Relaxed structures: Ge2Si3C3Sn2

One point defect at a time was put into Ge2Si3C3Sn2: Si vacancy (site 3 of 3); Sn vacancy (4-fold site). The perfect cell has 30 atoms. Its lattice was held, and the atoms relaxed.

Ge2Si3C3Sn2 (Cm), relaxed in PBEsol (VASP):
{"group": "Cm", "cell": {"a": 6.218, "b": 3.59, "c": 15.027, "beta": 97.93}, "sites": [["C", "2a", 0.0071, 0, 0.021], ["C", "2a", 0.1088, 0.5, 0.8264], ["C", "2a", 0.3943, 0, 0.1828], ["Ge", "2a", 0.2, 0, 0.6007], ["Ge", "2a", 0.2925, 0.5, 0.3772], ["Si", "2a", 0.0488, 0, 0.1463], ["Si", "2a", 0.345, 0.5, 0.5355], ["Si", "2a", 0.4368, 0, 0.3102], ["Sn", "2a", 0.1577, 0.5, 0.9728], ["Sn", "2a", 0.259, 0, 0.7771]]}

A neutral Si vacancy (site 3 of 3) in Ge2Si3C3Sn2 (Cm), 30-atom cell, relaxed in PBEsol (VASP):
29
Lattice="-5.385 3.109 0 5.385 3.109 0 -1.795 -1.0363 -14.8834" pbc="T T T"
Sn -1.794 1.042 -14.436
Sn 1.791 1.034 -14.438
Sn 0.005 4.143 -14.436
C -1.794 1.041 -12.274
C 1.791 1.034 -12.275
C 0.005 4.143 -12.274
Sn -0.005 -0.003 -11.505
Sn -1.795 3.116 -11.505
Sn 1.801 3.106 -11.505
Ge -0.371 -0.214 -8.846
Ge 2.164 2.891 -8.847
Ge -1.8 3.537 -8.847
Si -3.591 2.069 -8.056
Si -0.004 2.073 -8.056
Ge 3.59 2.073 -6.04
Ge -3.589 2.072 -5.657
Ge -0.001 2.074 -5.657
Si -1.794 0.907 -4.625
Si 1.906 1.1 -4.626
Si -0.111 4.211 -4.625
C -1.794 1.029 -2.735
C 1.801 1.04 -2.736
C -0.006 4.15 -2.735
Si -0.002 -0.001 -2.155
Si -1.794 3.112 -2.16
Si 1.798 3.108 -2.16
C 0.002 0.001 -0.297
C -1.794 3.108 -0.306
C 1.794 3.11 -0.306

A neutral Sn vacancy (4-fold site) in Ge2Si3C3Sn2 (Cm), 30-atom cell, relaxed in PBEsol (VASP):
29
Lattice="-5.385 3.109 0 5.385 3.109 0 -1.795 -1.0363 -14.8834" pbc="T T T"
Sn 1.797 1.043 -14.511
Sn 0.007 4.144 -14.511
C 1.787 1.041 -12.323
C 0 4.136 -12.323
C -1.794 1.037 -12.177
Sn -0.018 0 -11.679
Sn -1.804 3.094 -11.679
Sn 1.814 3.12 -11.674
Ge -5.366 3.046 -9.001
Ge 1.821 3.124 -8.996
Ge -1.84 3.157 -9.001
Si -0.018 2.062 -8.095
Si -3.572 2.065 -7.913
Si 3.592 2.092 -7.913
Ge -0.003 2.071 -5.764
Ge -3.583 2.068 -5.535
Ge 3.59 2.081 -5.535
Si 1.732 1.068 -4.558
Si -0.004 4.075 -4.558
Si -1.728 1.075 -4.536
C 1.604 1.113 -2.721
C -1.488 1.213 -2.737
C -0.029 3.941 -2.721
Si 0.013 0.256 -2.049
Si 1.427 2.897 -2.017
Si -1.567 2.993 -2.049
C 1.967 3.208 -0.377
C -1.935 3.198 -0.326
C 0.007 6.052 -0.326
